Computed properties of YSiGe (P6/mmm)

YSiGe was derived from YSi2 (P6/mmm) by making a 1 + 1 superlattice of Si and Ge (0001) planes.

Our DFT code relaxed the cell in r2SCAN, with our DFT code's soft PAW datasets, plane waves to 500 eV, Gaussian smearing of 0.1 eV. A copy was also relaxed with the hybrid HSE06 (our DFT code), PBEsol (our DFT code) and the machine-learned potential PET-OMAD-S.

Computing times, on virtual CPUs of a shared AMD EPYC server
Method | k-points | One run
r2SCAN (our DFT code) | 10×10×5 | 27 s on 1 CPU
r2SCAN (VASP) | 10×10×5 | not given
PBEsol (our DFT code) | 10×10×5 | 14 s on 1 CPU
mBEEF (VASP) | 10×10×5 | not given
r2SCAN+D3(BJ)+SOC (our DFT code) | 10×10×5 | 1.8 min on 1 CPU
HSE06 (our DFT code) | 10×10×5 | 75 s on 6 CPUs
HSE12s (our DFT code) | 10×10×5 | 76 s on 6 CPUs
PET-OMAD-S | n/a | under 1 s on 1 CPU
One run is the wall time to compute the 6-atom cell from scratch, at fixed geometry with those k-points, plus any analysis of its bands, orbitals and charges, which differs between methods.

A machine-learned potential finds that this structure, once disturbed, distorts and gains at least 10 meV per atom. HSE06 tends to make a metal's bands too wide and its moments too large, so a GGA is often nearer to measurement. The density of states is a broadened average over interpolated bands, and can be 20% or more from the value at the Fermi level itself.

Formation energy (eV/atom): r2SCAN gives −0.528, HSE06 gives −0.512, PBEsol gives −0.577, PET-OMAD-S gives −0.586
Volume per atom (Å³): r2SCAN gives 20.43, HSE06 gives 20.39, PBEsol gives 19.86, PET-OMAD-S gives 19.80
Density of states within 0.4 eV of E_F (states/eV per atom): r2SCAN gives 0.45, HSE06 gives 0.41, PBEsol gives 0.47

It has no band gap in r2SCAN. It has none in HSE06 or HSE12s either.

At 0 K, PET-OMAD-S finds almost no stiffness against one strain.

The crystal is hexagonal, P6/mmm (No. 191), with a = 4.232 Å, c = 7.904 Å. Its sites are Ge 2c (1/3, 2/3, 0); Si 2d (1/3, 2/3, 1/2); Y 2e (0, 0, 0.261).